Mn12Ge5 (R32)

The starting structure is a calculated one from the Open Quantum Materials Database.

The geometry is from PBEsol (VASP, 500 eV cutoff) under symmetry constraints. Single-point runs followed with r2SCAN (VASP). Values from the machine-learned potential PET-OMat-S follow a separate relaxation.

Computing times, on virtual CPUs of a shared Intel Xeon server
Method | k-points | One run
PBEsol (VASP) | 6×6×6 | not given
r2SCAN (VASP) | 6×6×6 | not given
PET-OMat-S | n/a | under 1 s on 1 CPU
PBEsol+DMFT (w2dynamics) | 6×6×6 | 17 min on 16 CPUs
One run is the wall time to compute the 17-atom cell from scratch, at fixed geometry with those k-points, plus any analysis of its bands, orbitals and charges, which differs between methods. DMFT's k-points and times are for primitive cells, which can have fewer atoms, and one run covers its bands and all the iterations of its loop.

The formation energy's elemental references include antiferromagnetic fcc Mn. The density of states is a broadened average over interpolated bands, and can be 20% or more from the value at the Fermi level itself. The spins were started parallel, and another order may lie lower.

Property | Method and value
Formation energy (eV/atom) | PET-OMat-S gives −0.089
Spin moment per atom (μB) | r2SCAN gives 1.71
Volume per atom (Å³) | PET-OMat-S gives 12.58
Bulk modulus (GPa) | PET-OMat-S gives 89
Density of states within 0.4 eV of E_F (states/eV per atom) | r2SCAN gives 0.79

Dynamical mean-field theory (PBEsol+DMFT in w2dynamics; U = 6 eV and J = 0.76 eV on Mn d) describes the paramagnet at 600 K. Such results depend on U and J. The paramagnet is a bad metal, in which d electrons of Mn scatter too strongly to form quasiparticles, so it has no mass enhancement. It has unscreened d moments of up to 1.9 μB.

At 0 K, PET-OMat-S finds no imaginary vibration at the zone centre.

The crystal is trigonal (R32). Its primitive cell in extended XYZ format, in Å:
17
Lattice="3.3809 1.952 5.164 -3.3809 1.952 5.164 0 -3.9039 5.164" pbc="T T T"
Mn 0 0 0
Mn 0 0 6.053
Mn 0 0 9.438
Mn 1.647 0 7.746
Mn -0.823 1.426 7.746
Mn -0.823 -1.426 7.746
Mn 1.135 2.209 6.431
Mn -2.481 -0.122 6.431
Mn 1.346 -2.087 6.431
Mn 1.346 2.087 9.061
Mn 1.135 -2.209 9.061
Mn -2.481 0.122 9.061
Ge 0 0 2.437
Ge 0 0 13.055
Ge -1.021 1.952 5.164
Ge -1.18 -1.86 5.164
Ge 2.201 -0.092 5.164